Crystal record: SrCaPb2Se6 (I-42m)

This crystal was derived from SrCaSn2O6 (I-42m; itself made from SrTiO3 by substitution) by replacing Sn by Pb, then replacing O by Se.

We optimised the atoms and lattice with plane-wave PBEsol in VASP, keeping the symmetry. For comparison we relaxed it with the machine-learned potential MACE-MPA-0.

Computing times, on virtual CPUs of a shared server
Method | k-points | One run
PBEsol (VASP) | 6×6×6 | 4.5 min on 2 CPUs
MACE-MPA-0 | n/a | under 1 s on 1 CPU
One run is the wall time to compute the 10-atom cell from scratch, at fixed geometry with those k-points, plus any analysis of its bands, orbitals and charges, which differs between methods.

A machine-learned potential finds that this structure, once disturbed, distorts and gains at least 129 meV per atom. The density of states is a broadened average over interpolated bands, and can be 20% or more from the value at the Fermi level itself. The orbitals' densities at the program's own Fermi level add up to more than the PBEsol density of states. Two such values in three are over 10% too low, and some by half.

data_SrCaPb2Se6
_symmetry_space_group_name_H-M 'I-42m'
_symmetry_Int_Tables_number 121
_cell_length_a 7.208
_cell_length_b 7.208
_cell_length_c 11.632
_cell_angle_alpha 90
_cell_angle_beta 90
_cell_angle_gamma 90
loop_
_atom_site_label
_atom_site_fract_x
_atom_site_fract_y
_atom_site_fract_z
Se1 0.1184 0.1184 0.7582
Se2 0 0.5 0
Ca1 0 0 0
Sr1 0 0 0.5
Pb1 0 0.5 0.25

At 0 K, MACE-MPA-0 finds it unstable, with imaginary vibration at the zone centre (down to 105i cm⁻¹).

Property | Method and value
Formation energy (eV/atom) | PBEsol gives −0.770, MACE-MPA-0 gives −0.827
Volume per atom (Å³) | PBEsol gives 30.21, MACE-MPA-0 gives 32.05
Density of states at E_F (states/eV per atom) | PBEsol gives 0.14

It has no band gap in PBEsol, and the states at the Fermi level are mainly Se p.